MgHf4Zn5 (P4/mmm)

The starting structure is a calculated one from the Alexandria database (agm003645261).

Method
Structure relaxed by r2SCAN in our DFT code. Also run on that structure: the hybrid HSE06 (our DFT code). Relaxed separately: PBEsol (our DFT code) and the machine-learned potential PET-MAD-S 1.6.

Computing times, on virtual CPUs of a shared AMD EPYC server
Method | k-points | One run
r2SCAN (our DFT code) | 10×10×2 | 74 s on 1 CPU
r2SCAN (VASP) | 10×10×2 | not given
PBEsol (our DFT code) | 10×10×2 | 62 s on 1 CPU
HSE06 (our DFT code) | 10×10×2 | 2 min on 8 CPUs
PET-MAD-S 1.6 | n/a | under 1 s on 1 CPU
One run is the wall time to compute the 10-atom cell from scratch, at fixed geometry with those k-points, plus any analysis of its bands, orbitals and charges, which differs between methods.

HSE06 tends to make a metal's bands too wide and its moments too large, so a GGA is often nearer to measurement. The density of states is a broadened average over interpolated bands, and can be 20% or more from the value at the Fermi level itself.

Structure
data_MgHf4Zn5
_symmetry_space_group_name_H-M 'P4/mmm'
_symmetry_Int_Tables_number 123
_cell_length_a 3.257
_cell_length_b 3.257
_cell_length_c 16.571
_cell_angle_alpha 90
_cell_angle_beta 90
_cell_angle_gamma 90
loop_
_atom_site_label
_atom_site_fract_x
_atom_site_fract_y
_atom_site_fract_z
Mg1 0 0 0
Zn1 0.5 0.5 0.5
Zn2 0.5 0.5 0.0987
Zn3 0.5 0.5 0.3007
Hf1 0 0 0.1973
Hf2 0 0 0.4001

Properties
Property | r2SCAN | HSE06 | PBEsol | PET-MAD-S 1.6
Formation energy (eV/atom) | −0.183 | n/a | −0.168 | −0.210
Volume per atom (Å³) | 17.58 | n/a | 17.24 | 17.57
Bulk modulus (GPa) | n/a | n/a | 106 | 98
Density of states at E_F (states/eV per atom) | 0.39 | 0.30 | 0.45 | n/a
Shear modulus (GPa) | n/a | n/a | 41 | 31
Debye temperature from elasticity (K) | n/a | n/a | 258 | 226
Highest phonon at Γ (cm⁻¹) | n/a | n/a | 259 | 235

It has no band gap in r2SCAN, and the states at the Fermi level are mainly Hf d. It has none in HSE06 either.

Stability
At 0 K, PBEsol finds no imaginary vibration at the zone centre, though PET-MAD-S 1.6 finds a vibration that is very soft or unstable.